Relaxed structures: NaC4N3

In NaC4N3, one N atom in 18 (site 1 of 3) was replaced by O or P. All runs used one cell of 48 atoms, in which the atoms and the lattice relaxed.

NaC4N3 (P-1), relaxed in HSE06:
{"group": "P-1", "cell": {"a": 3.834, "b": 7.77, "c": 9.266, "alpha": 105.34, "beta": 90.32, "gamma": 95.45}, "sites": [["C", "2i", 0.2342, 0.7624, 0.9479], ["C", "2i", 0.249, 0.8157, 0.7011], ["C", "2i", 0.2643, 0.7001, 0.7923], ["C", "2i", 0.3092, 0.5199, 0.7289], ["N", "2i", 0.2093, 0.81, 0.076], ["N", "2i", 0.2372, 0.911, 0.6241], ["N", "2i", 0.3456, 0.3698, 0.6783], ["Na", "2i", 0.2101, 0.8506, 0.3409]]}

NaC4N3 (P-1), relaxed in PBEsol:
{"group": "P-1", "cell": {"a": 3.749, "b": 7.709, "c": 9.293, "alpha": 73.89, "beta": 89.94, "gamma": 82.05}, "sites": [["C", "2i", 0.2384, 0.2284, 0.9501], ["C", "2i", 0.2488, 0.1843, 0.7005], ["C", "2i", 0.2761, 0.2949, 0.7948], ["C", "2i", 0.3355, 0.4753, 0.7341], ["N", "2i", 0.2064, 0.1779, 0.0792], ["N", "2i", 0.2271, 0.0929, 0.6199], ["N", "2i", 0.3836, 0.6271, 0.6852], ["Na", "2i", 0.195, 0.148, 0.3411]]}

NaC4N3 (P-1), relaxed in r2SCAN+rVV10:
{"group": "P-1", "cell": {"a": 3.625, "b": 7.606, "c": 9.198, "alpha": 73.67, "beta": 89.75, "gamma": 78.47}, "sites": [["C", "2i", 0.2352, 0.2296, 0.9503], ["C", "2i", 0.2529, 0.1827, 0.7], ["C", "2i", 0.2985, 0.2908, 0.7954], ["C", "2i", 0.3788, 0.4679, 0.734], ["N", "2i", 0.181, 0.1823, 0.0784], ["N", "2i", 0.2165, 0.093, 0.6193], ["N", "2i", 0.444, 0.6162, 0.684], ["Na", "2i", 0.167, 0.1523, 0.3417]]}

O substituting for N (site 1 of 3) in NaC4N3 (P-1), 1 in 18, spin-polarized, relaxed in HSE06:
48
Lattice="4.7219 7.5739 0.0328 6.7607 -8.0925 -0.0112 -3.9313 -2.3444 -8.9076" pbc="T T T"
C 2.597 -4.308 -8.46
C -1.194 -4.209 -8.455
C 6.426 -4.53 -8.433
O 3.952 -8.271 -8.305
N 4.787 -1.084 -8.225
N 0.874 -0.922 -8.21
C 2.478 -4.416 -7.066
C 6.329 -4.602 -7.035
C 3.377 3.293 -7.029
C 2.19 -5.657 -6.499
C 6.055 -5.832 -6.437
C 3.092 2.057 -6.448
C 6.515 -3.467 -6.253
C 2.64 -3.301 -6.25
C -1.224 -3.144 -6.27
N 5.831 -6.868 -5.97
N 1.951 -6.698 -6.049
N 2.86 1.015 -5.998
Na 3.86 -8.378 -5.926
Na 4.748 -0.716 -5.86
Na 0.908 -0.546 -5.841
N 6.669 -2.521 -5.6
N 2.771 -2.376 -5.563
N -1.127 -2.198 -5.606
N 8.611 -0.666 -3.339
N 4.794 -0.487 -3.344
N 0.949 -0.326 -3.326
Na 2.81 -2.161 -3.052
Na 6.659 -2.338 -3.039
Na 3.666 5.565 -3.01
N 4.702 -3.904 -2.934
N 5.565 3.84 -2.874
C 8.74 0.269 -2.665
C 4.909 0.439 -2.656
N 1.728 3.966 -2.696
C 1.068 0.565 -2.596
C 4.465 -4.943 -2.476
C 5.333 2.8 -2.417
C 1.496 2.912 -2.275
C 4.178 -6.179 -1.896
C 5.051 1.56 -1.843
C 1.213 1.651 -1.726
N 6.621 -1.904 -0.7
N 2.856 -1.842 -0.695
N 3.677 5.937 -0.664
C 8.796 1.304 -0.467
C 4.914 1.466 -0.45
C 1.065 1.443 -0.337

O substituting for N (site 1 of 3) in NaC4N3 (P-1), 1 in 18, spin-polarized, relaxed in PBEsol:
48
Lattice="4.8605 7.6149 0.079 6.3608 -7.7627 -0.1472 -3.8541 -2.532 -8.8758" pbc="T T T"
C 6.229 -4.303 -8.512
C -1.206 -4.245 -8.47
C 2.491 -4.204 -8.514
O 3.613 -8.124 -8.394
N 4.635 -1.062 -8.223
N 0.824 -1.037 -8.176
C 6.056 -4.374 -7.12
C 2.291 -4.32 -7.128
C 3.415 3.303 -7.008
C 1.868 -5.542 -6.601
C 5.653 -5.583 -6.548
C 2.996 2.088 -6.46
C 6.312 -3.267 -6.314
C -1.256 -3.2 -6.269
C 2.522 -3.239 -6.28
N 1.517 -6.576 -6.18
N 5.321 -6.612 -6.099
Na 3.461 -8.191 -6.018
N 2.653 1.053 -6.035
Na 4.569 -0.618 -5.883
Na 0.819 -0.574 -5.833
N -1.103 -2.267 -5.576
N 2.711 -2.336 -5.558
N 6.525 -2.337 -5.632
N 4.667 -0.36 -3.404
N 8.398 -0.407 -3.431
N 0.917 -0.327 -3.344
Na 2.801 -2.09 -3.08
Na 6.563 -2.132 -3.104
N 4.721 -3.765 -2.952
Na 3.881 5.561 -2.965
N 5.802 3.894 -2.81
C 4.841 0.546 -2.682
C 8.585 0.508 -2.723
C 1.086 0.556 -2.594
N 2.054 3.914 -2.611
C 4.374 -4.796 -2.519
C 5.464 2.859 -2.378
C 1.71 2.858 -2.24
C 3.953 -6.011 -1.972
C 5.054 1.636 -1.839
C 1.291 1.625 -1.714
N 6.504 -1.611 -0.791
N 2.842 -1.705 -0.743
N 3.867 6.017 -0.645
C 4.846 1.536 -0.453
C 8.632 1.509 -0.503
C 1.045 1.441 -0.328

O substituting for N (site 1 of 3) in NaC4N3 (P-1), 1 in 18, spin-polarized, relaxed in r2SCAN:
48
Lattice="4.9248 7.6222 0.0752 6.1401 -7.5755 -0.145 -3.8431 -2.5699 -8.8291" pbc="T T T"
C 6.077 -4.17 -8.462
C 2.394 -4.129 -8.469
C -1.252 -4.235 -8.423
O 3.415 -7.944 -8.343
N 4.525 -0.94 -8.198
N 0.763 -0.981 -8.143
C 2.161 -4.222 -7.089
C 5.865 -4.212 -7.076
C 3.399 3.345 -6.972
C 1.686 -5.419 -6.554
C 5.41 -5.392 -6.49
C 2.925 2.155 -6.418
C 6.169 -3.11 -6.284
C -1.283 -3.175 -6.236
C 2.44 -3.149 -6.249
N 1.294 -6.428 -6.126
Na 3.237 -8.025 -5.989
N 5.038 -6.392 -6.027
N 2.538 1.146 -5.987
Na 4.459 -0.504 -5.854
Na 0.76 -0.524 -5.795
N -1.086 -2.252 -5.553
N 6.419 -2.186 -5.619
N 2.668 -2.253 -5.542
N 4.566 -0.285 -3.381
N 8.244 -0.275 -3.411
N 0.873 -0.314 -3.31
Na 2.764 -2.044 -3.072
Na 6.469 -2.024 -3.1
N 4.683 -3.705 -2.969
Na 3.963 5.547 -2.958
N 5.885 3.9 -2.821
C 4.78 0.613 -2.671
C 8.468 0.635 -2.719
C 1.077 0.562 -2.571
N 2.181 3.857 -2.619
C 4.293 -4.709 -2.531
C 5.506 2.892 -2.382
C 1.793 2.832 -2.227
C 3.818 -5.898 -1.975
C 5.044 1.694 -1.836
C 1.322 1.622 -1.695
N 6.423 -1.51 -0.782
N 2.812 -1.67 -0.731
N 3.957 5.985 -0.632
C 4.802 1.617 -0.456
C 8.533 1.654 -0.515
C 1.043 1.462 -0.314

P substituting for N (site 1 of 3) in NaC4N3 (P-1), 1 in 18, relaxed in HSE06:
48
Lattice="4.797 7.57 -0.0661 6.6876 -7.9791 -0.017 -3.8731 -2.3003 -9.0812" pbc="T T T"
P 3.564 -8.531 -8.559
C 6.461 -4.436 -8.606
C 2.655 -4.32 -8.574
C -1.181 -4.117 -8.634
N 0.974 -0.841 -8.454
N 4.718 -0.864 -8.351
C 3.451 3.382 -7.305
C 6.302 -4.495 -7.21
C 2.509 -4.389 -7.178
C 3.123 2.161 -6.715
C 5.947 -5.706 -6.617
C 2.195 -5.6 -6.563
C 6.502 -3.37 -6.412
C 2.7 -3.26 -6.385
C -1.189 -3.06 -6.438
N 2.853 1.138 -6.241
N 5.652 -6.722 -6.143
N 1.942 -6.611 -6.058
Na 0.942 -0.509 -6.102
Na 4.747 -0.599 -5.975
N -1.066 -2.129 -5.757
N 6.664 -2.44 -5.736
N 2.858 -2.329 -5.713
Na 3.82 -8.306 -5.595
N 1.008 -0.357 -3.623
N 4.826 -0.432 -3.419
N 8.66 -0.53 -3.26
N 1.971 4.095 -3.307
Na 2.853 -2.105 -3.094
C 1.156 0.66 -3.082
Na 3.903 5.608 -3.072
Na 6.686 -2.263 -3.035
N 4.763 -3.818 -2.85
C 1.679 3.04 -2.924
N 5.75 3.853 -2.941
C 4.959 0.489 -2.725
C 8.778 0.409 -2.588
C 5.469 2.828 -2.481
C 4.48 -4.82 -2.343
C 1.31 1.827 -2.344
C 5.131 1.602 -1.909
C 4.127 -6.025 -1.734
C 1.065 1.79 -0.97
N 2.822 -1.79 -0.699
N 3.774 5.857 -0.654
N 6.649 -1.979 -0.639
C 4.969 1.508 -0.518
C 8.743 1.48 -0.412
